V2Rh2GaAl (P-6m2)

This crystal was derived from Ti2Rh2GaAl (P-6m2) by replacing Ti by V.

Our DFT code relaxed the cell in r2SCAN, with our DFT code's soft PAW datasets, plane waves to 500 eV, Gaussian smearing of 0.1 eV. A copy was also relaxed with the hybrid HSE06 (our DFT code) and PBEsol (our DFT code).

Computing times, on virtual CPUs of a shared AMD EPYC server
Method | k-points | One run
r2SCAN (our DFT code) | 9×9×7 | 37 s on 1 CPU
r2SCAN (VASP) | 9×9×7 | not given
PBEsol (our DFT code) | 9×9×7 | 33 s on 1 CPU
LAK (VASP) | 9×9×7 | not given
HSE06 (our DFT code) | 7×7×6 | 66 s on 2 CPUs
RPA@r2SCAN (VASP) | n/a | not given
One run is the wall time to compute the 6-atom cell from scratch, at fixed geometry with those k-points, plus any analysis of its bands, orbitals and charges, which differs between methods. The RPA's time for a cell covers about twenty starts of its program, on the primitive cell and several k-meshes, which count as one run.

A machine-learned potential finds that this structure, once disturbed, distorts and gains at least 38 meV per atom. HSE06 tends to make a metal's bands too wide and its moments too large, so a GGA is often nearer to measurement. The density of states is a broadened average over interpolated bands, and can be 20% or more from the value at the Fermi level itself.

data_V2Rh2GaAl
_symmetry_space_group_name_H-M 'P-6m2'
_symmetry_Int_Tables_number 187
_cell_length_a 4.347
_cell_length_b 4.347
_cell_length_c 4.989
_cell_angle_alpha 90
_cell_angle_beta 90
_cell_angle_gamma 120
loop_
_atom_site_label
_atom_site_fract_x
_atom_site_fract_y
_atom_site_fract_z
Al1 0.6667 0.3333 0
V1 0 0 0.2613
Ga1 0.3333 0.6667 0.5
Rh1 0.3333 0.6667 0
Rh2 0.6667 0.3333 0.5

Property | Method and value
Formation energy (eV/atom) | r2SCAN gives −0.569, HSE06 gives −0.673, PBEsol gives −0.535
Volume per atom (Å³) | r2SCAN gives 13.61, HSE06 gives 13.54, PBEsol gives 13.42
Bulk modulus (GPa) | PBEsol gives 202
Density of states at E_F (states/eV per atom) | r2SCAN gives 0.52, HSE06 gives 0.31, PBEsol gives 0.58
Shear modulus (GPa) | PBEsol gives 60
Debye temperature from elasticity (K) | PBEsol gives 380

It has no band gap in r2SCAN, and the states at the Fermi level are mainly V d and Rh d. It has none in HSE06 either. The machine-learned potential MACE-MPA-0 disagrees on the shear modulus, giving 34 GPa.

At 0 K, PBEsol finds it unstable, with imaginary vibration at the zone centre (down to 54i cm⁻¹). The RPA's numerical error is about 5 meV per atom in a crystal with a clear gap and 15 in one without, or at times three times that, so it doesn't resolve smaller differences. In RPA@r2SCAN (VASP), at the r2SCAN geometry, this crystal's formation energy from the elements is −0.562 eV/atom.